Relaxed structures: LiV2O4

The crystal structure of LiV2O4 was changed from P21/m to Fd-3m, P2/m or Imma. The composition was held, and the atoms and the lattice relaxed within each structure's symmetry.

LiV2O4 (P21/m), spin-polarized, relaxed in vdW-DF (SIESTA):
{"group": "P2_1/m", "cell": {"a": 5.112, "b": 5.879, "c": 5.342, "beta": 91.68}, "sites": [["Li", "2e", 0.2109, 0.25, 0.9459], ["O", "2e", 0.1496, 0.75, 0.3032], ["O", "2e", 0.1676, 0.25, 0.301], ["O", "4f", 0.3388, 0.0085, 0.6978], ["V", "2c", 0, 0, 0.5], ["V", "2e", 0.4843, 0.75, 0.517]]}

LiV2O4 (Fd-3m), started as Fd-3m, spin-polarized, unstable to distortion according to a learned potential, relaxed in PBE (VASP):
{"group": "Fd-3m", "origin": 2, "cell": {"a": 8.268}, "sites": [["Li", "8b", 0.125, 0.125, 0.625], ["O", "32e", 0.0103, 0.0103, 0.2397], ["V", "16c", 0, 0, 0]]}

LiV2O4 (Fd-3m), started as Fd-3m, spin-polarized, unstable to distortion according to a learned potential, relaxed in vdW-DF (SIESTA):
{"group": "Fd-3m", "origin": 2, "cell": {"a": 8.396}, "sites": [["Li", "8b", 0.125, 0.125, 0.625], ["O", "32e", 0.0115, 0.0115, 0.2385], ["V", "16c", 0, 0, 0]]}

LiV2O4 (P2/m), spin-polarized, relaxed in PBE (VASP):
{"group": "P2/m", "cell": {"a": 4.989, "b": 2.9, "c": 5.288, "beta": 108.91}, "sites": [["Li", "1f", 0, 0.5, 0.5], ["O", "2m", 0.2531, 0, 0.7813], ["O", "2n", 0.233, 0.5, 0.2085], ["V", "1a", 0, 0, 0], ["V", "1e", 0.5, 0.5, 0]]}

LiV2O4 (P2/m), spin-polarized, relaxed in vdW-DF (SIESTA):
{"group": "P2/m", "cell": {"a": 5.055, "b": 2.948, "c": 5.342, "beta": 109.01}, "sites": [["Li", "1f", 0, 0.5, 0.5], ["O", "2m", 0.253, 0, 0.7834], ["O", "2n", 0.2323, 0.5, 0.2066], ["V", "1a", 0, 0, 0], ["V", "1e", 0.5, 0.5, 0]]}
